Relaxed structures: SnS2

Films of SnS2 with (110) faces were cut to different thicknesses. Each has the bulk's composition, and bare surfaces. The in-plane lattice was held at the bulk's, and all atoms relaxed.

SnS2 (I-42d), relaxed in PBEsol (GPAW):
{"group": "I-42d", "cell": {"a": 5.705, "c": 10.065}, "sites": [["S", "8d", 0.2404, 0.25, 0.625], ["Sn", "4a", 0, 0, 0]]}

SnS2 (I-42d), relaxed in WC (SIESTA) (doubtful: it relaxed to a cell whose proportions differ from the given one's by over 8%):
{"group": "I-42d", "cell": {"a": 5.611, "c": 10.392}, "sites": [["S", "8d", 0.2292, 0.25, 0.625], ["Sn", "4a", 0, 0, 0]]}

The (110) surface of SnS2 (I-42d), 7.8 Å film, relaxed in r2SCAN (VASP):
12
Lattice="6.4734 0.3908 0 -1.499 6.3096 0 0 0 19.0149" pbc="T T F"
S 5.076 1.429 5.553
S 1.459 4.002 6.414
Sn -0.565 2.741 6.684
S 4.781 4.384 8.407
S 2.332 0.999 8.5
Sn 2.591 3.392 8.453
S 1.583 4.154 10.515
Sn 3.34 0.237 10.562
S 5.53 1.229 10.608
Sn -1.315 5.895 12.331
S 2.208 0.847 12.601
S 4.326 4.583 13.462

The (110) surface of SnS2 (I-42d), 7.8 Å film, relaxed in PBEsol (GPAW):
12
Lattice="6.4437 0.2433 0 -1.6317 6.2384 0 0 0 19.0149" pbc="T T F"
S 4.916 1.295 5.627
S 1.416 3.935 6.459
Sn -0.625 2.712 6.777
S 2.282 0.876 8.476
Sn 2.529 3.269 8.491
S 4.733 4.238 8.507
Sn 3.345 0.15 10.524
S 5.549 1.119 10.508
S 1.466 3.995 10.539
Sn -1.441 5.831 12.237
S 2.232 0.816 12.556
S 4.1 4.414 13.388

The (110) surface of SnS2 (I-42d), 7.8 Å film, relaxed in WC (SIESTA):
12
Lattice="6.5371 0.087 0 -1.8083 6.2827 0 0 0 19.0149" pbc="T T F"
S 4.808 1.319 5.5
S 1.412 3.894 6.47
Sn -0.733 2.783 6.767
S 2.339 0.708 8.427
Sn 2.515 3.138 8.512
S 4.75 4.126 8.576
S 5.654 0.985 10.439
Sn 1.611 6.279 10.503
S 1.434 3.849 10.588
Sn -1.637 5.925 12.247
S 2.316 0.753 12.545
S 3.904 4.46 13.515

The (110) surface of SnS2 (I-42d), 9.7 Å film, relaxed in r2SCAN (VASP):
15
Lattice="6.4734 0.3908 0 -1.499 6.3096 0 0 0 20.9605" pbc="T T F"
S 5.09 1.397 5.505
S 1.447 4.006 6.358
Sn -0.564 2.719 6.633
S 2.276 1 8.407
Sn 2.586 3.392 8.391
S 4.785 4.355 8.361
S 1.522 4.121 10.438
Sn 3.217 0.21 10.48
S 5.456 1.091 10.522
S 2.189 0.882 12.554
S 4.678 4.21 12.599
Sn 4.963 6.594 12.57
Sn -0.278 3.103 14.328
S 5.545 1.197 14.603
S 1.124 4.383 15.455

The (110) surface of SnS2 (I-42d), 9.7 Å film, relaxed in PBEsol (GPAW):
15
Lattice="6.4437 0.2433 0 -1.6317 6.2384 0 0 0 20.9605" pbc="T T F"
S 5.024 1.167 5.74
S 1.396 3.992 6.464
Sn -0.571 2.652 6.835
S 2.163 0.949 8.421
Sn 2.538 3.333 8.479
S 4.762 4.231 8.511
Sn 3.156 0.17 10.48
S 5.42 0.986 10.451
S 1.398 4.006 10.51
S 4.546 3.94 12.45
S 2.123 0.896 12.539
Sn 4.762 6.328 12.482
Sn -0.297 3.021 14.126
S 5.432 0.993 14.496
S 1.111 4.332 15.221

The (110) surface of SnS2 (I-42d), 9.7 Å film, relaxed in WC (SIESTA):
15
Lattice="6.5371 0.087 0 -1.8083 6.2827 0 0 0 20.9605" pbc="T T F"
S 4.975 1.105 5.675
S 1.356 3.992 6.522
Sn -0.708 2.724 6.846
S 2.215 0.803 8.405
Sn 2.493 3.225 8.536
S 4.738 4.169 8.555
S 5.558 0.858 10.364
Sn 3.259 0.051 10.48
S 1.343 3.899 10.596
S 4.474 3.812 12.406
Sn 4.727 6.235 12.425
S 2.237 0.832 12.556
Sn -0.447 3.074 14.114
S 5.473 0.819 14.439
S 0.938 4.386 15.285

The (110) surface of SnS2 (I-42d), 11.7 Å film, relaxed in r2SCAN (VASP):
18
Lattice="6.4734 0.3908 0 -1.499 6.3096 0 0 0 22.9062" pbc="T T F"
S 5.108 1.385 5.461
S 1.46 4.011 6.289
Sn -0.548 2.72 6.569
S 2.272 1.008 8.341
Sn 2.599 3.401 8.325
S 4.794 4.37 8.284
Sn 3.211 0.209 10.412
S 5.436 1.138 10.433
S 1.543 4.122 10.378
Sn 6.448 0.404 12.494
S 2.2 0.943 12.473
S 4.78 4.318 12.528
S 5.509 1.203 14.566
Sn -0.638 3.205 14.581
S 1.558 4.174 14.622
Sn 2.689 2.915 16.337
S 4.697 4.206 16.617
S 1.871 1.189 17.445

The (110) surface of SnS2 (I-42d), 11.7 Å film, relaxed in PBEsol (GPAW):
18
Lattice="6.4437 0.2433 0 -1.6317 6.2384 0 0 0 22.9062" pbc="T T F"
S 5.011 1.162 5.71
S 1.413 3.966 6.416
Sn -0.566 2.649 6.786
S 2.163 0.929 8.394
Sn 2.55 3.314 8.438
S 4.764 4.24 8.45
Sn 3.155 0.141 10.45
S 5.39 1.05 10.401
S 1.425 3.98 10.476
S 4.647 4.102 12.43
Sn 6.377 0.263 12.457
S 2.168 0.928 12.506
S 5.385 1.051 14.512
Sn -0.672 3.192 14.468
S 1.542 4.118 14.456
Sn 2.655 2.771 16.12
S 4.635 4.088 16.49
S 1.789 1.04 17.196

The (110) surface of SnS2 (I-42d), 11.7 Å film, relaxed in WC (SIESTA):
18
Lattice="6.5371 0.087 0 -1.8083 6.2827 0 0 0 22.9062" pbc="T T F"
S 4.923 1.152 5.636
S 1.377 3.964 6.479
Sn -0.711 2.746 6.806
S 2.217 0.787 8.399
Sn 2.503 3.212 8.507
S 4.742 4.175 8.531
S 5.524 0.91 10.367
Sn 1.442 6.301 10.473
S 1.349 3.869 10.567
S 4.618 3.912 12.34
Sn 4.711 6.344 12.433
S 2.255 0.866 12.539
Sn -0.766 3.169 14.399
S 1.473 4.132 14.375
S 5.486 0.83 14.507
Sn 2.558 2.789 16.1
S 4.646 4.008 16.427
S 1.654 1.108 17.27

The (110) surface of SnS2 (I-42d), 13.6 Å film, relaxed in r2SCAN (VASP):
21
Lattice="6.4734 0.3908 0 -1.499 6.3096 0 0 0 24.8519" pbc="T T F"
S 5.087 1.357 5.393
S 1.441 3.979 6.219
Sn -0.57 2.693 6.501
S 4.773 4.349 8.211
S 2.268 0.979 8.272
Sn 2.58 3.372 8.254
S 1.527 4.098 10.306
Sn 1.709 6.495 10.345
S 5.431 1.126 10.364
Sn 6.452 0.406 12.426
S 2.21 0.92 12.41
S 4.733 4.319 12.442
S 5.468 1.176 14.488
Sn -0.748 3.185 14.507
S 1.493 4.053 14.545
S 2.193 0.873 16.641
Sn 2.493 3.255 16.597
S 4.694 4.246 16.58
Sn 2.232 6.467 18.35
S 1.582 4.169 18.633
S 5.147 1.438 19.459

The (110) surface of SnS2 (I-42d), 13.6 Å film, relaxed in PBEsol (GPAW):
21
Lattice="6.4437 0.2433 0 -1.6317 6.2384 0 0 0 24.8519" pbc="T T F"
S 4.972 1.282 5.562
S 1.45 3.977 6.353
Sn -0.569 2.717 6.69
S 2.219 0.917 8.338
Sn 2.571 3.306 8.379
S 4.779 4.251 8.408
Sn 3.193 0.136 10.405
S 5.426 1.055 10.375
S 1.439 3.974 10.411
Sn 6.419 0.262 12.426
S 4.59 4.1 12.381
S 2.215 0.902 12.471
Sn 5.606 3.386 14.447
S 1.424 3.954 14.441
S 5.373 0.983 14.477
S 2.126 0.677 16.444
Sn 2.391 3.064 16.473
S 4.576 4.092 16.514
Sn 2.047 6.241 18.162
S 1.425 3.943 18.499
S 5.024 1.352 19.289

The (110) surface of SnS2 (I-42d), 13.6 Å film, relaxed in WC (SIESTA):
21
Lattice="6.5371 0.087 0 -1.8083 6.2827 0 0 0 24.8519" pbc="T T F"
S 4.858 1.279 5.52
S 1.398 3.963 6.438
Sn -0.724 2.805 6.744
S 2.264 0.775 8.365
Sn 2.513 3.203 8.471
S 4.749 4.177 8.524
S 5.549 0.917 10.367
S 1.353 3.863 10.524
Sn 1.468 6.296 10.451
S 4.575 3.924 12.329
Sn -1.789 6.268 12.426
S 2.297 0.855 12.523
S 1.423 3.957 14.328
Sn -0.873 3.142 14.401
S 5.457 0.792 14.485
S 2.105 0.615 16.328
Sn 2.39 3.037 16.381
S 4.642 3.979 16.487
Sn 1.834 6.251 18.108
S 1.34 3.885 18.414
S 4.91 1.35 19.331
